Relaxed structures: SiGeS4

The Ge and Si atoms of SiGeS4 were arranged in different patterns on the sites that they share. All patterns used one cell of 24 atoms with 8 of these sites, and the atoms and the lattice relaxed.

SiGeS4 (I-4), relaxed in HSE06 (VASP):
{"group": "I-4", "cell": {"a": 5.648, "c": 8.829}, "sites": [["Ge", "2d", 0, 0.5, 0.75], ["S", "8g", 0.2187, 0.759, 0.8787], ["Si", "2a", 0, 0, 0]]}

SiGeS4 (P1), relaxed in PBEsol (GPAW):
24
Lattice="0 0.0005 -7.8327 5.2522 5.8116 -0.0004 3.9106 -8.8146 3.917" pbc="T T T"
S 0.801 -0.866 -5.903
Si 5.583 2.861 -5.851
S 3.531 2.229 -5.767
S 6.454 2.206 -4
S 4.373 -6.664 -3.875
S 7.029 -3.692 -3.944
Si 3.247 -2.947 -3.942
S 3.741 -0.866 -3.913
Si 2.66 2.912 -3.926
S 4.012 -3.655 -2.074
S 3.408 2.167 -2.066
Ge 2.969 -0.031 -1.982
Ge 3.59 -5.851 -1.948
S 0.852 -0.736 -1.929
S 6.703 -0.707 -1.83
S 4.535 -6.561 -0.042
S 6.997 -3.808 0.029
S 3.857 -0.704 -0.035
Si 5.885 -0.028 0.026
Ge 5.25 5.777 0.009
S 6.308 2.076 0.117
Ge 6.184 -2.982 1.948
S 6.656 -0.791 1.868
S 4.046 -3.648 2.035

SiGeS4 (P1), relaxed in r2SCAN (VASP):
24
Lattice="-0.0001 0.0013 -7.9297 5.3172 5.8829 -0.0009 3.9072 -8.8764 3.9663" pbc="T T T"
Ge 5.314 5.851 -7.918
S 0.773 -0.894 -6.012
Si 5.637 2.908 -5.923
S 3.592 2.29 -5.802
S 6.54 2.276 -4.09
S 7.097 -3.668 -4.032
Si 3.261 -2.961 -3.991
Si 2.691 2.948 -3.976
S 4.359 -6.733 -3.88
S 3.737 -0.885 -3.922
S 4.003 -3.702 -2.134
S 3.423 2.169 -2.132
Ge 3.596 -5.888 -1.972
Ge 2.992 -0.018 -2.006
S 0.881 -0.709 -1.911
S 6.783 -0.658 -1.817
S 4.567 -6.572 -0.082
S 3.909 -0.663 -0.074
Si 5.933 -0.005 0.026
S 7.009 -3.839 0.066
S 6.343 2.092 0.156
S 6.684 -0.803 1.853
Ge 6.223 -2.985 1.973
S 4.094 -3.638 2.098

SiGeS4 (P2221), relaxed in HSE06 (VASP):
{"group": "P222_1", "cell": {"a": 5.644, "b": 8.853, "c": 5.638}, "sites": [["Ge", "2c", 0, 0.1298, 0.25], ["S", "2a", 0.2248, 0, 0], ["S", "2b", 0.2872, 0.5, 0], ["S", "4e", 0.2578, 0.2592, 0.4689], ["Si", "2d", 0.5, 0.3796, 0.25]]}

SiGeS4 (P2221), relaxed in PBEsol (GPAW):
{"group": "P222_1", "cell": {"a": 5.53, "b": 8.834, "c": 5.528}, "sites": [["Ge", "2c", 0, 0.1299, 0.25], ["S", "2a", 0.2399, 0, 0], ["S", "2b", 0.2728, 0.5, 0], ["S", "4e", 0.2589, 0.2595, 0.4835], ["Si", "2d", 0.5, 0.3797, 0.25]]}

SiGeS4 (P2221), relaxed in r2SCAN (VASP):
{"group": "P222_1", "cell": {"a": 5.601, "b": 8.873, "c": 5.596}, "sites": [["Ge", "2c", 0, 0.1296, 0.25], ["S", "2a", 0.23, 0, 0], ["S", "2b", 0.2827, 0.5, 0], ["S", "4e", 0.2582, 0.259, 0.4737], ["Si", "2d", 0.5, 0.3794, 0.25]]}

SiGeS4 (C2), relaxed in PBEsol (GPAW):
{"group": "C2", "cell": {"a": 11.072, "b": 17.635, "c": 7.828, "beta": 134.99}, "sites": [["Ge", "2a", 0, 0.8775, 0], ["Ge", "2b", 0, 0.6227, 0.5], ["Ge", "4c", 0.2455, 0.25, 0.9975], ["S", "4c", 0.0025, 0.3169, 0.7656], ["S", "4c", 0.007, 0.8128, 0.7619], ["S", "4c", 0.0102, 0.5595, 0.2618], ["S", "4c", 0.0144, 0.0608, 0.2782], ["S", "4c", 0.2352, 0.1842, 0.7422], ["S", "4c", 0.2379, 0.4379, 0.2478], ["S", "4c", 0.2464, 0.9418, 0.2611], ["S", "4c", 0.2468, 0.686, 0.7491], ["Si", "2a", 0, 0.3773, 0], ["Si", "2b", 0, 0.1226, 0.5], ["Si", "4c", 0.2479, 0.5, 0.4936]]}

SiGeS4 (C2), relaxed in r2SCAN (VASP):
{"group": "C2", "cell": {"a": 11.21, "b": 17.714, "c": 7.926, "beta": 134.99}, "sites": [["Ge", "2a", 0, 0.8773, 0], ["Ge", "2b", 0, 0.6228, 0.5], ["Ge", "4c", 0.2455, 0.25, 0.9976], ["S", "4c", 0.0075, 0.3167, 0.7752], ["S", "4c", 0.012, 0.8128, 0.7717], ["S", "4c", 0.0151, 0.5598, 0.2718], ["S", "4c", 0.0189, 0.0608, 0.2878], ["S", "4c", 0.2305, 0.1844, 0.7424], ["S", "4c", 0.233, 0.438, 0.2474], ["S", "4c", 0.2414, 0.9416, 0.2609], ["S", "4c", 0.2422, 0.6859, 0.7497], ["Si", "2a", 0, 0.3772, 0], ["Si", "2b", 0, 0.1227, 0.5], ["Si", "4c", 0.248, 0.5, 0.4935]]}
